InSbTe2 (I4/mcm)

This crystal was built from InGaTe2 (I4/mcm) by replacing Ga by Sb.

We optimised the atoms and lattice with plane-wave PBEsol in VASP, keeping the symmetry. For comparison we relaxed it with the machine-learned potential PET-MAD-S 1.6.

Computing times, on virtual CPUs of a shared server
Method | k-points | One run
PBEsol (VASP) | 7×7×7 | 3.3 min on 1 CPU
PET-MAD-S 1.6 | n/a | under 1 s on 1 CPU
One run is the wall time to compute the 8-atom cell from scratch, at fixed geometry with those k-points, plus any analysis of its bands, orbitals and charges, which differs between methods.

A machine-learned potential finds that this structure, once disturbed, distorts and gains at least 132 meV per atom. The density of states is a broadened average over interpolated bands, and can be 20% or more from the value at the Fermi level itself.

Property | PBEsol | PET-MAD-S 1.6
Formation energy (eV/atom) | −0.004 | −0.045
Volume per atom (Å³) | 29.99 | 33.81
Density of states at E_F (states/eV per atom) | 0.36 | n/a

It has no band gap in PBEsol. With 9×9×9 k-points in place of 7×7×7, PBEsol gives a density of states at E_F of 0.39 states/eV per atom.

At 0 K, PET-MAD-S 1.6 finds it unstable, with imaginary vibration at the zone centre (down to 33i cm⁻¹).

The crystal is tetragonal (I4/mcm). Its primitive cell in extended XYZ format, in Å:
8
Lattice="3.7766 -3.9852 3.9852 3.7766 3.9852 -3.9852 -3.7766 3.9852 3.9852" pbc="T T T"
Sb 1.888 0 3.985
Sb 1.888 3.985 0
In 1.888 0 0
In 5.665 0 0
Te 0 1.63 5.616
Te 0 2.355 1.63
Te 3.777 1.63 2.355
Te 3.777 2.355 -1.63